Relaxed structures: ScPdGa4

In ScPdGa4, one Ga atom in 16 (5-fold site) was replaced by Si, Zn or Ge. All runs used one cell of 24 atoms, in which the atoms and the lattice relaxed.

ScPdGa4 (P21/m), relaxed in r2SCAN:
{"group": "P2_1/m", "cell": {"a": 4.101, "b": 6.666, "c": 7.752, "beta": 105.29}, "sites": [["Ga", "2a", 0, 0, 0], ["Ga", "2e", 0.4421, 0.75, 0.8845], ["Ga", "4f", 0.1747, 0.047, 0.3485], ["Pd", "2e", 0.2766, 0.75, 0.554], ["Sc", "2e", 0.3743, 0.25, 0.7497]]}

ScPdGa4 (P21/m), relaxed in PBEsol:
{"group": "P2_1/m", "cell": {"a": 4.093, "b": 6.591, "c": 7.736, "beta": 105.3}, "sites": [["Ga", "2a", 0, 0, 0], ["Ga", "2e", 0.4433, 0.75, 0.8868], ["Ga", "4f", 0.1746, 0.0456, 0.3485], ["Pd", "2e", 0.278, 0.75, 0.5567], ["Sc", "2e", 0.3735, 0.25, 0.7481]]}

Si substituting for Ga (5-fold site) in ScPdGa4 (P21/m), 1 in 16, relaxed in r2SCAN:
24
Lattice="-4.1122 6.6176 -0.0011 -4.1105 -6.6167 0.0383 2.0974 -0.0232 7.4639" pbc="T T T"
Ga -4.111 0.01 0.042
Ga -4.11 -6.535 0.09
Ga -2.08 1.755 0.848
Ga -6.135 1.739 0.867
Sc -6.178 -1.629 1.912
Sc -2.017 -1.63 1.883
Ga -4.091 -3.618 2.595
Ga -4.093 0.27 2.629
Si 0.012 0.296 2.637
Ga -4.099 2.948 2.657
Pd -6.205 1.538 3.32
Pd -1.982 1.553 3.298
Pd 0.025 -1.624 4.124
Pd -4.09 -1.7 4.183
Ga -2.016 -3.056 4.836
Ga -2.045 3.559 4.836
Ga -2.053 -0.357 4.92
Ga -6.117 -0.362 4.953
Sc -4.085 1.594 5.614
Sc 0.031 1.593 5.608
Ga 0.049 -1.617 6.609
Ga -4.084 -1.654 6.652
Ga -2 -3.303 7.452
Ga -2.029 3.348 7.467

Si substituting for Ga (5-fold site) in ScPdGa4 (P21/m), 1 in 16, relaxed in PBEsol:
24
Lattice="-4.098 6.5526 0.0071 -4.0968 -6.5519 0.0347 2.0859 -0.0163 7.4474" pbc="T T T"
Ga -4.094 0.014 0.041
Ga -4.099 -6.485 0.084
Ga -2.062 1.723 0.834
Ga -6.124 1.703 0.855
Sc -6.164 -1.603 1.921
Sc -2.009 -1.605 1.887
Ga -4.079 -3.563 2.586
Ga -4.081 0.266 2.628
Si 0.009 0.292 2.643
Ga -4.088 2.934 2.651
Pd -6.184 1.533 3.301
Pd -1.979 1.549 3.278
Pd 0.022 -1.606 4.134
Pd -4.079 -1.675 4.193
Ga -2.012 -3.028 4.823
Ga -2.04 3.522 4.831
Ga -6.101 -0.341 4.945
Ga -2.047 -0.337 4.909
Sc -4.072 1.588 5.596
Sc 0.029 1.588 5.587
Ga 0.043 -1.61 6.608
Ga -4.073 -1.641 6.654
Ga -1.997 -3.264 7.436
Ga -2.025 3.31 7.459

Si substituting for Ga (5-fold site) in ScPdGa4 (P21/m), 1 in 16, relaxed in HSE06:
24
Lattice="-4.1244 6.6369 -0.004 -4.1231 -6.6362 0.0409 2.104 -0.0262 7.4773" pbc="T T T"
Ga -4.124 0.004 0.041
Ga -4.122 -6.558 0.088
Ga -6.156 1.729 0.882
Ga -2.085 1.744 0.858
Sc -6.199 -1.619 1.918
Sc -2.019 -1.62 1.89
Ga -4.103 -3.631 2.612
Ga -4.105 0.278 2.646
Si 0.013 0.305 2.645
Ga -4.111 2.957 2.673
Pd -6.227 1.539 3.335
Pd -1.985 1.552 3.309
Pd 0.025 -1.617 4.123
Pd -4.103 -1.701 4.184
Ga -2.02 -3.061 4.832
Ga -2.053 3.572 4.826
Ga -2.06 -0.362 4.92
Ga -6.134 -0.367 4.953
Sc -4.096 1.597 5.627
Sc 0.029 1.599 5.614
Ga 0.049 -1.635 6.61
Ga -4.097 -1.677 6.654
Ga -2.004 -3.318 7.47
Ga -2.037 3.348 7.481

Zn substituting for Ga (5-fold site) in ScPdGa4 (P21/m), 1 in 16, relaxed in r2SCAN:
24
Lattice="-4.1038 6.6508 0.0385 -4.1027 -6.6501 0.0052 2.0872 0.0192 7.4608" pbc="T T T"
Ga -4.107 -3.325 0.033
Ga -4.106 6.571 0.06
Ga -6.192 1.606 0.919
Ga -2.005 1.609 0.884
Sc -6.144 -1.639 1.903
Sc -2.048 -1.63 1.882
Ga -4.088 -3.644 2.635
Ga -4.094 0.346 2.622
Zn 0.016 0.345 2.585
Ga -4.092 3.056 2.611
Pd -6.113 1.716 3.387
Pd -2.06 1.715 3.352
Pd 0.019 -1.652 4.138
Pd -4.086 -1.635 4.15
Ga -2.01 -0.284 4.838
Ga -2.03 -2.98 4.892
Ga -6.152 -0.283 4.887
Ga -2.029 3.669 4.897
Sc -4.075 1.677 5.633
Sc 0.028 1.685 5.587
Ga -4.067 -1.661 6.62
Ga 0.027 -1.684 6.607
Ga -2.013 0.039 7.46
Ga -2.013 3.273 7.487

Zn substituting for Ga (5-fold site) in ScPdGa4 (P21/m), 1 in 16, relaxed in PBEsol:
24
Lattice="-4.0984 6.5738 0.0362 -4.0978 -6.5733 0.0071 2.0848 0.0167 7.4379" pbc="T T T"
Ga -4.1 -3.289 0.033
Ga -4.099 6.497 0.063
Ga -6.178 1.594 0.896
Ga -2.008 1.595 0.86
Sc -6.136 -1.623 1.916
Sc -2.045 -1.617 1.895
Ga -4.083 -3.599 2.629
Ga -4.088 0.331 2.612
Zn 0.015 0.332 2.574
Ga -4.087 3.028 2.605
Pd -2.057 1.693 3.319
Pd -6.106 1.692 3.355
Pd 0.02 -1.63 4.146
Pd -4.081 -1.619 4.158
Ga -2.01 -0.275 4.823
Ga -2.026 -2.956 4.877
Ga -6.142 -0.273 4.875
Ga -2.027 3.617 4.88
Sc -4.07 1.656 5.598
Sc 0.027 1.661 5.551
Ga 0.027 -1.659 6.606
Ga -4.062 -1.644 6.62
Ga -2.012 0.029 7.438
Ga -2.011 3.241 7.463

Zn substituting for Ga (5-fold site) in ScPdGa4 (P21/m), 1 in 16, relaxed in HSE06:
24
Lattice="-4.1157 6.6874 0.0389 -4.1142 -6.6864 0.0053 2.0928 0.0193 7.4753" pbc="T T T"
Ga -4.121 -3.344 0.034
Ga -4.118 6.613 0.06
Ga -6.203 1.631 0.929
Ga -2.018 1.63 0.899
Sc -6.158 -1.659 1.908
Sc -2.057 -1.654 1.888
Zn 0.016 0.344 2.61
Ga -4.105 0.35 2.636
Ga -4.102 3.065 2.623
Ga -4.101 -3.67 2.656
Pd -6.127 1.728 3.402
Pd -2.068 1.725 3.372
Pd 0.019 -1.678 4.141
Pd -4.097 -1.643 4.147
Ga -2.012 -0.292 4.835
Ga -2.04 -2.994 4.894
Ga -6.174 -0.289 4.881
Ga -2.031 3.692 4.898
Sc -4.089 1.687 5.638
Sc 0.03 1.693 5.598
Ga -4.078 -1.661 6.62
Ga 0.026 -1.684 6.61
Ga -2.02 0.041 7.474
Ga -2.017 3.3 7.499

Ge substituting for Ga (5-fold site) in ScPdGa4 (P21/m), 1 in 16, relaxed in r2SCAN:
24
Lattice="-4.1207 6.6373 -0.0049 -4.1192 -6.6365 0.0397 2.104 -0.0263 7.4867" pbc="T T T"
Ga -4.126 0.013 0.049
Ga -6.128 1.776 0.861
Ga -2.105 1.776 0.854
Sc -6.172 -1.692 1.92
Sc -2.037 -1.696 1.906
Ga -4.107 -3.646 2.625
Ge 0.017 0.234 2.582
Ga -4.104 0.256 2.633
Ga -4.099 2.949 2.656
Pd -6.19 1.582 3.324
Pd -2.012 1.567 3.318
Pd -4.094 -1.709 4.2
Pd 0.025 -1.7 4.193
Ga -2.035 -3.067 4.881
Ga -6.134 -0.361 4.913
Ga -2.05 -0.361 4.935
Ga -2.03 3.565 4.862
Sc -4.092 1.613 5.622
Sc 0.031 1.597 5.626
Ga -4.092 -1.626 6.673
Ga 0.053 -1.6 6.659
Ga -2.012 -6.522 7.503
Ga -2.013 -3.303 7.49
Ga -2.02 3.385 7.483

Ge substituting for Ga (5-fold site) in ScPdGa4 (P21/m), 1 in 16, relaxed in PBEsol:
24
Lattice="-4.1066 6.5695 0.0003 -4.1057 -6.569 0.0395 2.0923 -0.023 7.4717" pbc="T T T"
Ga -4.114 0.017 0.045
Ga -6.119 1.74 0.849
Ga -2.086 1.73 0.839
Sc -6.159 -1.664 1.928
Sc -2.03 -1.67 1.915
Ga -4.098 -3.592 2.618
Ge 0.016 0.229 2.591
Ga -4.093 0.25 2.631
Ga -4.086 2.933 2.65
Pd -6.17 1.577 3.305
Pd -2.008 1.561 3.296
Pd -4.083 -1.684 4.211
Pd 0.023 -1.68 4.205
Ga -2.031 -3.04 4.874
Ga -6.118 -0.341 4.905
Ga -2.042 -0.342 4.923
Ga -2.025 3.525 4.858
Sc -4.079 1.605 5.603
Sc 0.029 1.592 5.603
Ga -4.083 -1.622 6.674
Ga 0.047 -1.598 6.662
Ga -2.007 -6.466 7.484
Ga -2.013 -3.262 7.481
Ga -2.015 3.341 7.478

Ge substituting for Ga (5-fold site) in ScPdGa4 (P21/m), 1 in 16, relaxed in HSE06:
24
Lattice="-4.1338 6.6535 -0.0005 -4.1327 -6.6528 0.036 2.1102 -0.0217 7.4998" pbc="T T T"
Ga -4.141 0.001 0.045
Ga -6.152 1.757 0.88
Ga -2.107 1.752 0.866
Sc -6.196 -1.674 1.922
Sc -2.04 -1.677 1.909
Ga -4.12 -3.648 2.634
Ga -4.118 0.27 2.649
Ge 0.018 0.258 2.599
Ga -4.113 2.965 2.671
Pd -6.21 1.593 3.345
Pd -2.018 1.581 3.332
Pd -4.109 -1.705 4.198
Pd 0.025 -1.685 4.187
Ga -2.039 -3.062 4.876
Ga -6.153 -0.359 4.917
Ga -2.058 -0.358 4.932
Ga -2.04 3.586 4.86
Sc -4.104 1.622 5.638
Sc 0.029 1.612 5.634
Ga -4.106 -1.653 6.671
Ga 0.052 -1.621 6.656
Ga -2.017 -6.553 7.514
Ga -2.018 -3.314 7.505
Ga -2.028 3.384 7.503
